Relaxed structures: Ne

In pure Ne, every Ne atom was replaced by He, Ar or Kr. Each began in the structure of Ne, and the atoms and the lattice relaxed within its symmetry.

He (Fm-3m), unstable to distortion according to a learned potential, relaxed in rVV10 (our DFT code) (doubtful: two programs disagree under rVV10):
{"group": "Fm-3m", "cell": {"a": 4.074}, "sites": [["He", "4a", 0, 0, 0]]}

He (Fm-3m), unstable to distortion according to a learned potential, relaxed in r2SCAN+D3(BJ) (our DFT code) (doubtful: two programs disagree under rVV10):
{"group": "Fm-3m", "cell": {"a": 5.453}, "sites": [["He", "4a", 0, 0, 0]]}

Ar (Fm-3m), relaxed in optB86b-vdW (VASP):
{"group": "Fm-3m", "cell": {"a": 5.283}, "sites": [["Ar", "4a", 0, 0, 0]]}

Kr (Fm-3m), relaxed in optB86b-vdW (VASP):
{"group": "Fm-3m", "cell": {"a": 5.666}, "sites": [["Kr", "4a", 0, 0, 0]]}
